Crystal record: Pb4SnSSe4 (I4/m)

The starting structure is that of PbSe (Fm-3m), with 1/5 of the Pb replaced by Sn and 1/5 of the Se replaced by S in one ordered arrangement.

Method
r2SCAN: meta-GGA DFT (VASP), gave the structure
HSE06: hybrid DFT (VASP), at the r2SCAN geometry
PBEsol: plane-wave DFT (GPAW), relaxed for itself

Computing times, on virtual CPUs of a shared Intel Xeon server
Method | k-points | One run
r2SCAN (VASP) | 5×5×5 | not given
PBEsol (GPAW) | 5×5×5 | 3.7 min on 2 CPUs
revTPSS (VASP) | 5×5×5 | not given
HSE06 (VASP) | 3×3×3 | not given
N12-SX (VASP) | 3×3×3 | not given
One run is the wall time to compute the 10-atom cell from scratch, at fixed geometry with those k-points, plus any analysis of its bands, orbitals and charges, which differs between methods.

Spin-orbit coupling is left out of the properties listed below, though the crystal holds Pb. The formation energy's elemental references include the S8 molecule.

Structure
The crystal is tetragonal (I4/m). Its primitive cell in POSCAR format:
Pb4SnSSe4
1.0
-4.8282 4.8282 3.0589
4.8282 -4.8282 3.0589
4.8282 4.8282 -3.0589
S Se Sn Pb
1 4 1 4
Direct
0 0 0
0.2044 0.4032 0.6076
0.7956 0.5968 0.3924
0.4032 0.7956 0.1988
0.5968 0.2044 0.8012
0.5 0.5 0
0.9043 0.2938 0.1981
0.0957 0.7062 0.8019
0.7062 0.9043 0.6105
0.2938 0.0957 0.3895

Sn has 2 S at 3.06 and 4 Se at 3.00 Å; Pb has 1 S at 2.98 and 5 Se at 3.06 to 3.11 Å.

Properties
Property | Method and value
Band gap (eV) | r2SCAN gives 0.41, HSE06 gives 0.55, PBEsol gives 0.00
Formation energy (eV/atom) | r2SCAN gives −0.618, PBEsol gives −0.511
Volume per atom (Å³) | r2SCAN gives 28.52, PBEsol gives 27.38
Bulk modulus (GPa) | PBEsol gives 55
Harmonic-mean electron mass (m_e) | r2SCAN gives 0.138
Harmonic-mean hole mass (m_e) | r2SCAN gives 0.12

In r2SCAN the valence edge is mainly Se p and Pb s.

Stability
The polar vibrations of monochalcogenides of Ge, Sn or Pb are sensitive to the pseudopotential, the basis and, with a narrow gap or none, the k-mesh. Under one functional, two programs can differ on them by tens of cm⁻¹, and even on whether the cell is stable, so a difference between methods needn't come from the functional. At 0 K, PBEsol finds it unstable, with imaginary vibration at the zone centre (down to 89i cm⁻¹).